Relaxed structures: Sc2PdAu

In Sc2PdAu, every Sc atom was replaced by Ti, Zr or Hf. Each began in the structure of Sc2PdAu, and the atoms and the lattice relaxed within its symmetry.

Sc2PdAu (Fm-3m), relaxed in r2SCAN (our DFT code):
{"group": "Fm-3m", "cell": {"a": 6.681}, "sites": [["Au", "4b", 0, 0, 0.5], ["Pd", "4a", 0, 0, 0], ["Sc", "8c", 0.25, 0.25, 0.25]]}

Sc2PdAu (Fm-3m), relaxed in PBEsol (our DFT code):
{"group": "Fm-3m", "cell": {"a": 6.626}, "sites": [["Au", "4b", 0, 0, 0.5], ["Pd", "4a", 0, 0, 0], ["Sc", "8c", 0.25, 0.25, 0.25]]}

Sc2PdAu (Fm-3m), relaxed in WC (GPAW):
{"group": "Fm-3m", "cell": {"a": 6.637}, "sites": [["Au", "4b", 0, 0, 0.5], ["Pd", "4a", 0, 0, 0], ["Sc", "8c", 0.25, 0.25, 0.25]]}

Sc2PdAu (Fm-3m), relaxed in TM (VASP):
{"group": "Fm-3m", "cell": {"a": 6.659}, "sites": [["Au", "4b", 0, 0, 0.5], ["Pd", "4a", 0, 0, 0], ["Sc", "8c", 0.25, 0.25, 0.25]]}

Sc2PdAu (Fm-3m), relaxed in HSE06 (our DFT code):
{"group": "Fm-3m", "cell": {"a": 6.697}, "sites": [["Au", "4b", 0, 0, 0.5], ["Pd", "4a", 0, 0, 0], ["Sc", "8c", 0.25, 0.25, 0.25]]}

Sc2PdAu (Fm-3m), relaxed in HSE12s (our DFT code):
{"group": "Fm-3m", "cell": {"a": 6.703}, "sites": [["Au", "4b", 0, 0, 0.5], ["Pd", "4a", 0, 0, 0], ["Sc", "8c", 0.25, 0.25, 0.25]]}

Ti2PdAu (Fm-3m), unstable to distortion according to a learned potential, relaxed in PBEsol (our DFT code):
{"group": "Fm-3m", "cell": {"a": 6.352}, "sites": [["Au", "4b", 0, 0, 0.5], ["Pd", "4a", 0, 0, 0], ["Ti", "8c", 0.25, 0.25, 0.25]]}

Ti2PdAu (Fm-3m), unstable to distortion according to a learned potential, relaxed in WC (GPAW):
{"group": "Fm-3m", "cell": {"a": 6.368}, "sites": [["Au", "4b", 0, 0, 0.5], ["Pd", "4a", 0, 0, 0], ["Ti", "8c", 0.25, 0.25, 0.25]]}

Ti2PdAu (Fm-3m), unstable to distortion according to a learned potential, relaxed in TM (VASP):
{"group": "Fm-3m", "cell": {"a": 6.374}, "sites": [["Au", "4b", 0, 0, 0.5], ["Pd", "4a", 0, 0, 0], ["Ti", "8c", 0.25, 0.25, 0.25]]}

Ti2PdAu (Fm-3m), unstable to distortion according to a learned potential, relaxed in HSE06 (our DFT code):
{"group": "Fm-3m", "cell": {"a": 6.4}, "sites": [["Au", "4b", 0, 0, 0.5], ["Pd", "4a", 0, 0, 0], ["Ti", "8c", 0.25, 0.25, 0.25]]}

Ti2PdAu (Fm-3m), unstable to distortion according to a learned potential, relaxed in HSE12s (our DFT code):
{"group": "Fm-3m", "cell": {"a": 6.398}, "sites": [["Au", "4b", 0, 0, 0.5], ["Pd", "4a", 0, 0, 0], ["Ti", "8c", 0.25, 0.25, 0.25]]}

Zr2PdAu (Fm-3m), unstable to distortion according to a learned potential, relaxed in PBEsol (our DFT code):
{"group": "Fm-3m", "cell": {"a": 6.696}, "sites": [["Au", "4b", 0, 0, 0.5], ["Pd", "4a", 0, 0, 0], ["Zr", "8c", 0.25, 0.25, 0.25]]}

Zr2PdAu (Fm-3m), unstable to distortion according to a learned potential, relaxed in WC (GPAW):
{"group": "Fm-3m", "cell": {"a": 6.707}, "sites": [["Au", "4b", 0, 0, 0.5], ["Pd", "4a", 0, 0, 0], ["Zr", "8c", 0.25, 0.25, 0.25]]}

Zr2PdAu (Fm-3m), unstable to distortion according to a learned potential, relaxed in TM (VASP):
{"group": "Fm-3m", "cell": {"a": 6.722}, "sites": [["Au", "4b", 0, 0, 0.5], ["Pd", "4a", 0, 0, 0], ["Zr", "8c", 0.25, 0.25, 0.25]]}

Zr2PdAu (Fm-3m), unstable to distortion according to a learned potential, relaxed in HSE06 (our DFT code):
{"group": "Fm-3m", "cell": {"a": 6.755}, "sites": [["Au", "4b", 0, 0, 0.5], ["Pd", "4a", 0, 0, 0], ["Zr", "8c", 0.25, 0.25, 0.25]]}

Zr2PdAu (Fm-3m), unstable to distortion according to a learned potential, relaxed in HSE12s (our DFT code):
{"group": "Fm-3m", "cell": {"a": 6.757}, "sites": [["Au", "4b", 0, 0, 0.5], ["Pd", "4a", 0, 0, 0], ["Zr", "8c", 0.25, 0.25, 0.25]]}

Hf2PdAu (Fm-3m), unstable to distortion according to a learned potential, relaxed in PBEsol (our DFT code):
{"group": "Fm-3m", "cell": {"a": 6.648}, "sites": [["Au", "4b", 0, 0, 0.5], ["Hf", "8c", 0.25, 0.25, 0.25], ["Pd", "4a", 0, 0, 0]]}

Hf2PdAu (Fm-3m), unstable to distortion according to a learned potential, relaxed in WC (GPAW):
{"group": "Fm-3m", "cell": {"a": 6.664}, "sites": [["Au", "4b", 0, 0, 0.5], ["Hf", "8c", 0.25, 0.25, 0.25], ["Pd", "4a", 0, 0, 0]]}

Hf2PdAu (Fm-3m), unstable to distortion according to a learned potential, relaxed in TM (VASP):
{"group": "Fm-3m", "cell": {"a": 6.65}, "sites": [["Au", "4b", 0, 0, 0.5], ["Hf", "8c", 0.25, 0.25, 0.25], ["Pd", "4a", 0, 0, 0]]}

Hf2PdAu (Fm-3m), unstable to distortion according to a learned potential, relaxed in HSE06 (our DFT code):
{"group": "Fm-3m", "cell": {"a": 6.719}, "sites": [["Au", "4b", 0, 0, 0.5], ["Hf", "8c", 0.25, 0.25, 0.25], ["Pd", "4a", 0, 0, 0]]}

Hf2PdAu (Fm-3m), unstable to distortion according to a learned potential, relaxed in HSE12s (our DFT code):
{"group": "Fm-3m", "cell": {"a": 6.722}, "sites": [["Au", "4b", 0, 0, 0.5], ["Hf", "8c", 0.25, 0.25, 0.25], ["Pd", "4a", 0, 0, 0]]}

Ti2PdAu (Fm-3m), held on the lattice of Sc2PdAu, spin-polarized, relaxed in r2SCAN (our DFT code):
{"group": "Fm-3m", "cell": {"a": 6.681}, "sites": [["Au", "4b", 0, 0, 0.5], ["Pd", "4a", 0, 0, 0], ["Ti", "8c", 0.25, 0.25, 0.25]]}

Ti2PdAu (Fm-3m), held on the lattice of Sc2PdAu, spin-polarized, relaxed in PBEsol (our DFT code):
{"group": "Fm-3m", "cell": {"a": 6.626}, "sites": [["Au", "4b", 0, 0, 0.5], ["Pd", "4a", 0, 0, 0], ["Ti", "8c", 0.25, 0.25, 0.25]]}

Ti2PdAu (Fm-3m), held on the lattice of Sc2PdAu, spin-polarized, relaxed in WC (GPAW):
{"group": "Fm-3m", "cell": {"a": 6.637}, "sites": [["Au", "4b", 0, 0, 0.5], ["Pd", "4a", 0, 0, 0], ["Ti", "8c", 0.25, 0.25, 0.25]]}

Ti2PdAu (Fm-3m), held on the lattice of Sc2PdAu, spin-polarized, relaxed in TM (VASP):
{"group": "Fm-3m", "cell": {"a": 6.659}, "sites": [["Au", "4b", 0, 0, 0.5], ["Pd", "4a", 0, 0, 0], ["Ti", "8c", 0.25, 0.25, 0.25]]}

Ti2PdAu (Fm-3m), held on the lattice of Sc2PdAu, spin-polarized, relaxed in HSE06 (our DFT code):
{"group": "Fm-3m", "cell": {"a": 6.697}, "sites": [["Au", "4b", 0, 0, 0.5], ["Pd", "4a", 0, 0, 0], ["Ti", "8c", 0.25, 0.25, 0.25]]}

Ti2PdAu (Fm-3m), held on the lattice of Sc2PdAu, spin-polarized, relaxed in HSE12s (our DFT code):
{"group": "Fm-3m", "cell": {"a": 6.703}, "sites": [["Au", "4b", 0, 0, 0.5], ["Pd", "4a", 0, 0, 0], ["Ti", "8c", 0.25, 0.25, 0.25]]}
